FeIr3Ni2Si3 (P3m1)

This crystal was built from CoPt3Ni2Si3 (P3m1; itself made from NiSi2 by substitution) by replacing Pt by Ir, then replacing Co by Fe.

We optimised the atoms and lattice with plane-wave r2SCAN in VASP, keeping the symmetry. For comparison we relaxed it with PBEsol (VASP) and the machine-learned potential MACE-MPA-0.

Computing times, on virtual CPUs of a shared Intel Xeon server
Method | k-points | One run
r2SCAN (VASP) | 9×9×3 | 4.9 min on 4 CPUs
PBEsol (VASP) | 9×9×3 | 4.1 min on 1 CPU
rSCAN (VASP) | 9×9×3 | 20 min on 1 CPU
MACE-MPA-0 | n/a | under 1 s on 1 CPU
One run is the wall time to compute the 9-atom cell from scratch, at fixed geometry with those k-points, plus any analysis of its bands, orbitals and charges, which differs between methods.

r2SCAN tends to overstate a metal's moments. The density of states is a broadened average over interpolated bands, and can be 20% or more from the value at the Fermi level itself. Bulk FeIr3Ni2Si3 was computed with parallel spins. At its relaxed geometry under PBEsol, one antiparallel start ends within 15 meV per magnetic atom, so the true order is left open. That test may not hold for r2SCAN, which finds much larger moments.

Property | r2SCAN | PBEsol | MACE-MPA-0
Formation energy (eV/atom) | −0.245 | −0.268 | −0.237
Spin moment per atom (μB) | 0.36 | 0.22 | n/a
Volume per atom (Å³) | 13.77 | 13.52 | 14.03
Bulk modulus (GPa) | n/a | n/a | 202
Density of states at E_F (states/eV per atom) | 0.48 | 0.68 | n/a

It has no band gap in r2SCAN, and the states at the Fermi level are mainly Ir d and Ni d.

At 0 K, MACE-MPA-0 finds no imaginary vibration in a supercell of 36 atoms.

The crystal is trigonal, P3m1 (No. 156), with a = 3.863 Å, c = 9.592 Å. Its sites are Si 1c (2/3, 1/3, 0.009), 1a (0, 0, 0.330), 1a (0, 0, 0.763); Fe 1b (1/3, 2/3, 0.665); Ni 1a (0, 0, 0.092), 1c (2/3, 1/3, 0.243); Ir 1b (1/3, 2/3, 0.402), 1c (2/3, 1/3, 0.576), 1b (1/3, 2/3, 0.921).